Relaxed structures: Cs5F4Cl

Shear strain was applied to Cs5F4Cl between [100] and [010]. The strain is the decrease of the right angle between them, in hundredths of a radian. Indices refer to the conventional cell of the ordered crystal (C2/m). Only the atoms relaxed in the strained cells.

Cs5F4Cl (C2/m), relaxed in r2SCAN+D3(BJ)-ATM (our DFT code):
{"group": "C2/m", "cell": {"a": 14.413, "b": 4.334, "c": 10.847, "beta": 119.38}, "sites": [["Cl", "2c", 0, 0, 0.5], ["Cs", "2a", 0, 0, 0], ["Cs", "4i", 0.1149, 0.5, 0.3786], ["Cs", "4i", 0.2078, 0, 0.8224], ["F", "4i", 0.0921, 0.5, 0.8983], ["F", "4i", 0.2027, 0, 0.2841]]}

Cs5F4Cl (C2/m), relaxed in LDA (SIESTA):
{"group": "C2/m", "cell": {"a": 13.813, "b": 4.175, "c": 10.341, "beta": 119.32}, "sites": [["Cl", "2c", 0, 0, 0.5], ["Cs", "2a", 0, 0, 0], ["Cs", "4i", 0.1178, 0.5, 0.3817], ["Cs", "4i", 0.2079, 0, 0.8251], ["F", "4i", 0.0894, 0.5, 0.8948], ["F", "4i", 0.2047, 0, 0.2833]]}

Cs5F4Cl (C2/m), +1.12% shear strain between [100] and [010], relaxed in r2SCAN (our DFT code):
{"group": "P-1", "cell": {"a": 4.354, "b": 7.534, "c": 9.937, "alpha": 75.89, "beta": 77.47, "gamma": 73.85}, "sites": [["Cl", "1g", 0, 0.5, 0.5], ["Cs", "1a", 0, 0, 0], ["Cs", "2i", 0.2094, 0.4061, 0.178], ["Cs", "2i", 0.3873, 0.8506, 0.3771], ["F", "2i", 0.199, 0.8806, 0.7169], ["F", "2i", 0.4076, 0.2865, 0.8993]]}

Cs5F4Cl (C2/m), +1.12% shear strain between [100] and [010], relaxed in PBEsol (our DFT code):
{"group": "P-1", "cell": {"a": 4.308, "b": 7.458, "c": 9.856, "alpha": 75.8, "beta": 77.5, "gamma": 73.86}, "sites": [["Cl", "1g", 0, 0.5, 0.5], ["Cs", "1a", 0, 0, 0], ["Cs", "2i", 0.2094, 0.4046, 0.1794], ["Cs", "2i", 0.3896, 0.8476, 0.3761], ["F", "2i", 0.1968, 0.8839, 0.718], ["F", "2i", 0.4062, 0.288, 0.9001]]}

Cs5F4Cl (C2/m), +1.12% shear strain between [100] and [010], relaxed in r2SCAN+D3(BJ)-ATM (our DFT code):
{"group": "P-1", "cell": {"a": 4.334, "b": 7.502, "c": 9.873, "alpha": 75.89, "beta": 77.45, "gamma": 73.86}, "sites": [["Cl", "1g", 0, 0.5, 0.5], ["Cs", "1a", 0, 0, 0], ["Cs", "2i", 0.2092, 0.4068, 0.1776], ["Cs", "2i", 0.3861, 0.8513, 0.3786], ["F", "2i", 0.2007, 0.8787, 0.7159], ["F", "2i", 0.4083, 0.2858, 0.8983]]}

Cs5F4Cl (C2/m), +1.12% shear strain between [100] and [010], relaxed in LDA (SIESTA):
{"group": "P-1", "cell": {"a": 4.175, "b": 7.192, "c": 9.428, "alpha": 75.6, "beta": 77.33, "gamma": 73.77}, "sites": [["Cl", "1g", 0, 0.5, 0.5], ["Cs", "1a", 0, 0, 0], ["Cs", "2i", 0.2091, 0.4093, 0.1749], ["Cs", "2i", 0.3829, 0.8539, 0.3817], ["F", "2i", 0.2031, 0.8741, 0.7165], ["F", "2i", 0.4111, 0.284, 0.8949]]}

Cs5F4Cl (C2/m), +2.25% shear strain between [100] and [010], relaxed in r2SCAN (our DFT code):
{"group": "P-1", "cell": {"a": 4.354, "b": 7.511, "c": 9.932, "alpha": 76.01, "beta": 77.59, "gamma": 74.44}, "sites": [["Cl", "1g", 0, 0.5, 0.5], ["Cs", "1a", 0, 0, 0], ["Cs", "2i", 0.211, 0.406, 0.178], ["Cs", "2i", 0.3884, 0.8506, 0.3771], ["F", "2i", 0.1968, 0.8807, 0.7169], ["F", "2i", 0.4081, 0.2864, 0.8993]]}

Cs5F4Cl (C2/m), +2.25% shear strain between [100] and [010], relaxed in PBEsol (our DFT code):
{"group": "P-1", "cell": {"a": 4.308, "b": 7.435, "c": 9.851, "alpha": 75.92, "beta": 77.63, "gamma": 74.45}, "sites": [["Cl", "1g", 0, 0.5, 0.5], ["Cs", "1a", 0, 0, 0], ["Cs", "2i", 0.2112, 0.4046, 0.1795], ["Cs", "2i", 0.3911, 0.8476, 0.376], ["F", "2i", 0.194, 0.884, 0.7179], ["F", "2i", 0.4069, 0.2879, 0.9001]]}

Cs5F4Cl (C2/m), +2.25% shear strain between [100] and [010], relaxed in r2SCAN+D3(BJ)-ATM (our DFT code):
{"group": "P-1", "cell": {"a": 4.334, "b": 7.479, "c": 9.868, "alpha": 76.01, "beta": 77.57, "gamma": 74.45}, "sites": [["Cl", "1g", 0, 0.5, 0.5], ["Cs", "1a", 0, 0, 0], ["Cs", "2i", 0.2107, 0.4067, 0.1776], ["Cs", "2i", 0.3872, 0.8513, 0.3785], ["F", "2i", 0.1986, 0.8787, 0.7158], ["F", "2i", 0.4088, 0.2858, 0.8983]]}

Cs5F4Cl (C2/m), +2.25% shear strain between [100] and [010], relaxed in LDA (SIESTA):
{"group": "P-1", "cell": {"a": 4.176, "b": 7.169, "c": 9.424, "alpha": 75.73, "beta": 77.46, "gamma": 74.36}, "sites": [["Cl", "1g", 0, 0.5, 0.5], ["Cs", "1a", 0, 0, 0], ["Cs", "2i", 0.2097, 0.4092, 0.1749], ["Cs", "2i", 0.3838, 0.854, 0.3816], ["F", "2i", 0.2017, 0.8741, 0.7165], ["F", "2i", 0.4116, 0.2839, 0.895]]}

Cs5F4Cl (C2/m), +3.38% shear strain between [100] and [010], relaxed in r2SCAN (our DFT code):
{"group": "P-1", "cell": {"a": 4.355, "b": 7.488, "c": 9.927, "alpha": 76.14, "beta": 77.71, "gamma": 75.04}, "sites": [["Cl", "1g", 0, 0.5, 0.5], ["Cs", "1a", 0, 0, 0], ["Cs", "2i", 0.2125, 0.4059, 0.1781], ["Cs", "2i", 0.3895, 0.8507, 0.377], ["F", "2i", 0.1946, 0.8807, 0.7169], ["F", "2i", 0.4087, 0.2862, 0.8993]]}

Cs5F4Cl (C2/m), +3.38% shear strain between [100] and [010], relaxed in PBEsol (our DFT code):
{"group": "P-1", "cell": {"a": 4.308, "b": 7.412, "c": 9.847, "alpha": 76.05, "beta": 77.75, "gamma": 75.05}, "sites": [["Cl", "1g", 0, 0.5, 0.5], ["Cs", "1a", 0, 0, 0], ["Cs", "2i", 0.2129, 0.4045, 0.1795], ["Cs", "2i", 0.3926, 0.8476, 0.376], ["F", "2i", 0.1915, 0.884, 0.7179], ["F", "2i", 0.4074, 0.2877, 0.9001]]}

Cs5F4Cl (C2/m), +3.38% shear strain between [100] and [010], relaxed in r2SCAN+D3(BJ)-ATM (our DFT code):
{"group": "P-1", "cell": {"a": 4.334, "b": 7.456, "c": 9.863, "alpha": 76.14, "beta": 77.69, "gamma": 75.05}, "sites": [["Cl", "1g", 0, 0.5, 0.5], ["Cs", "1a", 0, 0, 0], ["Cs", "2i", 0.2122, 0.4066, 0.1776], ["Cs", "2i", 0.3882, 0.8514, 0.3784], ["F", "2i", 0.1965, 0.8788, 0.7158], ["F", "2i", 0.4093, 0.2856, 0.8984]]}

Cs5F4Cl (C2/m), +3.38% shear strain between [100] and [010], relaxed in LDA (SIESTA):
{"group": "P-1", "cell": {"a": 4.176, "b": 7.147, "c": 9.419, "alpha": 75.85, "beta": 77.58, "gamma": 74.96}, "sites": [["Cl", "1g", 0, 0.5, 0.5], ["Cs", "1a", 0, 0, 0], ["Cs", "2i", 0.2111, 0.4091, 0.175], ["Cs", "2i", 0.3848, 0.854, 0.3815], ["F", "2i", 0.2, 0.8741, 0.7164], ["F", "2i", 0.4121, 0.2836, 0.895]]}
